Relaxed structures: RbPO3

In RbPO3, one Rb atom in 8 was replaced by K or Cs. All runs used one cell of 40 atoms, in which the atoms and the lattice relaxed.

RbPO3 (P21/c), relaxed in HSE06:
{"group": "P2_1/c", "cell": {"a": 6.581, "b": 4.276, "c": 13.319, "beta": 113.84}, "sites": [["O", "4e", 0.1538, 0.13, 0.1772], ["O", "4e", 0.3664, 0.6558, 0.5793], ["O", "4e", 0.4392, 0.7417, 0.2797], ["P", "4e", 0.3621, 0.511, 0.6796], ["Rb", "4e", 0.1863, 0.1324, 0.4075]]}

RbPO3 (P21/c), relaxed in PBEsol:
{"group": "P2_1/c", "cell": {"a": 6.486, "b": 4.242, "c": 13.107, "beta": 113.36}, "sites": [["O", "4e", 0.1491, 0.1399, 0.1764], ["O", "4e", 0.3639, 0.6624, 0.5765], ["O", "4e", 0.4343, 0.7424, 0.2817], ["P", "4e", 0.3597, 0.5098, 0.6784], ["Rb", "4e", 0.1863, 0.1397, 0.4076]]}

RbPO3 (P21/c), relaxed in r2SCAN:
{"group": "P2_1/c", "cell": {"a": 6.49, "b": 4.234, "c": 13.142, "beta": 113.26}, "sites": [["O", "4e", 0.1517, 0.143, 0.1767], ["O", "4e", 0.3647, 0.6597, 0.5779], ["O", "4e", 0.435, 0.7446, 0.2811], ["P", "4e", 0.3607, 0.5071, 0.679], ["Rb", "4e", 0.186, 0.1393, 0.4084]]}

RbPO3 (P21/c), relaxed in r2SCAN+rVV10:
{"group": "P2_1/c", "cell": {"a": 6.402, "b": 4.197, "c": 12.964, "beta": 112.73}, "sites": [["O", "4e", 0.1496, 0.1505, 0.1765], ["O", "4e", 0.3631, 0.6637, 0.5767], ["O", "4e", 0.4322, 0.7455, 0.2822], ["P", "4e", 0.3597, 0.5057, 0.6786], ["Rb", "4e", 0.1852, 0.1441, 0.409]]}

K substituting for Rb in RbPO3 (P21/c), 1 in 8, relaxed in PBEsol:
40
Lattice="-6.4683 4.247 0.0156 -6.4516 -4.2214 0.0034 1.3127 0.0149 11.9809" pbc="T T T"
O -10.983 0.677 0.889
O -4.503 0.747 0.895
Rb -8.131 -2.702 1.107
Rb -8.139 1.528 1.114
O -6.399 -0.571 2.082
P -11.522 0.055 2.135
P -5.051 0.076 2.114
O -6.422 3.635 2.137
O -10.377 -0.99 2.627
O -3.916 -0.995 2.58
O -5.102 -3.115 3.343
O -5.109 1.109 3.372
P -3.974 -2.047 3.827
O -2.628 1.54 3.89
O -9.09 1.562 3.875
P -3.982 2.176 3.861
Rb -7.345 -0.56 4.877
Rb -0.899 -0.568 4.889
O -4.534 -1.4 5.052
O -4.541 2.817 5.09
O -7.09 -2.761 6.936
O -7.098 1.448 6.909
Rb -10.708 0.617 7.113
Rb -4.264 0.615 7.122
O -2.521 -1.492 8.093
P -7.641 2.104 8.136
P -7.622 -2.133 8.183
O -8.986 -1.515 8.207
O -6.49 -1.055 8.641
O -6.498 3.16 8.607
O -1.176 1.031 9.416
O -7.705 1.057 9.381
O -5.141 -3.681 9.893
P -0.058 -0.064 9.859
P -6.577 -0.002 9.884
O -5.228 0.646 9.941
Rb -3.464 -1.501 10.877
K -3.449 2.743 10.875
O -7.164 -0.658 11.09
O -0.62 -0.724 11.076

Cs substituting for Rb in RbPO3 (P21/c), 1 in 8, relaxed in r2SCAN:
40
Lattice="-6.5246 4.2335 0.0104 -6.5444 -4.2638 0.0214 1.3162 -0.0126 12.1531" pbc="T T T"
O -4.554 0.599 1
O -11.067 0.713 1.048
Rb -8.243 -2.715 1.148
Rb -8.229 1.538 1.152
O -6.444 3.672 2.15
O -6.468 -0.628 2.22
P -11.637 0.03 2.239
P -5.114 -0.009 2.234
O -10.54 -1.07 2.694
O -4.003 -1.07 2.74
O -5.153 1.074 3.441
O -5.161 -3.19 3.489
O -2.685 1.51 3.925
P -4.031 2.144 3.91
P -4.04 -2.122 3.966
O -9.217 1.48 3.99
Rb -7.462 -0.623 5.005
Rb -0.907 -0.616 4.958
O -4.572 2.793 5.131
O -4.584 -1.48 5.191
O -7.159 -2.858 7.012
O -7.134 1.429 7.055
Rb -10.849 0.56 7.226
Rb -4.284 0.565 7.175
O -9.066 -1.539 8.132
P -7.732 -2.191 8.209
O -2.53 -1.566 8.251
P -7.698 2.057 8.279
O -6.614 -1.138 8.711
O -6.598 3.141 8.772
O -1.286 1.028 9.424
O -7.728 0.995 9.507
P -6.606 -0.09 9.945
O -5.251 0.522 9.916
O -5.371 -3.599 9.998
P -0.157 -0.003 9.957
Rb -3.529 -1.559 11.052
Cs -3.541 2.703 11.059
O -7.109 -0.72 11.194
O -0.704 -0.626 11.192
